Relaxed structures: Ti2Ag

In Ti2Ag at 1.5 GPa, every Ag atom was replaced by Cd or Au. Each began in the structure of Ti2Ag, and the atoms and the lattice relaxed at 1.5 GPa within its symmetry.

Ti2Ag (I4/mmm), at 1.5 GPa, relaxed in PBE (VASP):
{"group": "I4/mmm", "cell": {"a": 2.923, "c": 12.027}, "sites": [["Ag", "2a", 0, 0, 0], ["Ti", "4e", 0, 0, 0.3276]]}

Ti2Cd (I4/mmm), at 1.5 GPa, relaxed in PBEsol (GPAW):
{"group": "I4/mmm", "cell": {"a": 2.802, "c": 13.21}, "sites": [["Cd", "2a", 0, 0, 0], ["Ti", "4e", 0, 0, 0.324]]}

Ti2Cd (I4/mmm), at 1.5 GPa, relaxed in PBE (VASP):
{"group": "I4/mmm", "cell": {"a": 2.848, "c": 13.469}, "sites": [["Cd", "2a", 0, 0, 0], ["Ti", "4e", 0, 0, 0.3227]]}

Ti2Au (I4/mmm), at 1.5 GPa, relaxed in PBEsol (GPAW):
{"group": "I4/mmm", "cell": {"a": 2.985, "c": 11.084}, "sites": [["Au", "2a", 0, 0, 0], ["Ti", "4e", 0, 0, 0.3316]]}

Ti2Au (I4/mmm), at 1.5 GPa, relaxed in PBE (VASP):
{"group": "I4/mmm", "cell": {"a": 3.016, "c": 11.252}, "sites": [["Au", "2a", 0, 0, 0], ["Ti", "4e", 0, 0, 0.3313]]}
